Relaxed structures: W2Se3Te

Sheets with different numbers of (100) layers were taken from layered W2Se3Te, stacked as in the bulk. Indices refer to the conventional cell of the ordered crystal (C2/m). On the hexagonal axes of the simpler crystal in which Se and Te aren't told apart, (100) is of the type {0001}. Each sheet stands free in vacuum, and its atoms and in-plane lattice relaxed.

W2Se3Te (C2/m), relaxed in r2SCAN+D3(BJ) (VASP):
{"group": "C2/m", "cell": {"a": 27.484, "b": 3.357, "c": 5.805, "beta": 101.35}, "sites": [["Se", "4i", 0.0583, 0.5, 0.2223], ["Se", "4i", 0.06, 0, 0.722], ["Se", "4i", 0.1814, 0.5, 0.3367], ["Te", "4i", 0.1895, 0, 0.8421], ["W", "4i", 0.12, 0, 0.4406], ["W", "4i", 0.1201, 0.5, 0.9503]]}

W2Se3Te (C2/m), relaxed in PBE+D3(BJ) (VASP):
{"group": "C2/m", "cell": {"a": 26.845, "b": 3.335, "c": 5.767, "beta": 101.62}, "sites": [["Se", "4i", 0.0564, 0.5, 0.2207], ["Se", "4i", 0.0581, 0, 0.7205], ["Se", "4i", 0.1843, 0.5, 0.3407], ["Te", "4i", 0.1924, 0, 0.8455], ["W", "4i", 0.1204, 0, 0.4416], ["W", "4i", 0.1205, 0.5, 0.9512]]}

A sheet of W2Se3Te (C2/m), 1 layer, relaxed in r2SCAN+D3(BJ) (VASP):
6
Lattice="5.8096 0 0 0 3.3605 0 0 0 16.5768" pbc="T T F"
Se 0.976 1.68 6.521
Se 3.869 0 6.565
W 1.913 0 8.185
W 4.867 1.68 8.183
Se 0.97 1.68 9.831
Te 3.871 0 10.065

A sheet of W2Se3Te (C2/m), 2 layers, relaxed in r2SCAN+D3(BJ) (VASP):
12
Lattice="5.8073 0 0 0 3.3576 0 0 0 23.1801" pbc="T T F"
Se 0.956 1.679 6.408
Se 3.851 0 6.455
W 1.892 0 8.071
W 4.85 1.679 8.074
Se 0.956 1.679 9.725
Te 3.847 0 9.949
Te 5.052 1.679 13.231
Se 2.135 0 13.455
W 4.049 0 15.106
W 1.199 1.679 15.109
Se 5.048 1.679 16.725
Se 2.135 0 16.772

A sheet of W2Se3Te (C2/m), 2 layers, relaxed in PBE+D3(BJ) (VASP):
12
Lattice="5.7714 0 0 0 3.3376 0 0 0 23.1801" pbc="T T F"
Se 3.843 0 6.535
Se 0.966 1.669 6.49
W 1.896 0 8.173
W 4.835 1.669 8.177
Se 0.967 1.669 9.853
Te 3.836 0 10.07
Te 5.007 1.669 13.11
Se 2.105 0 13.327
W 4.008 0 15.003
W 1.176 1.669 15.007
Se 5.001 1.669 16.645
Se 2.106 0 16.69
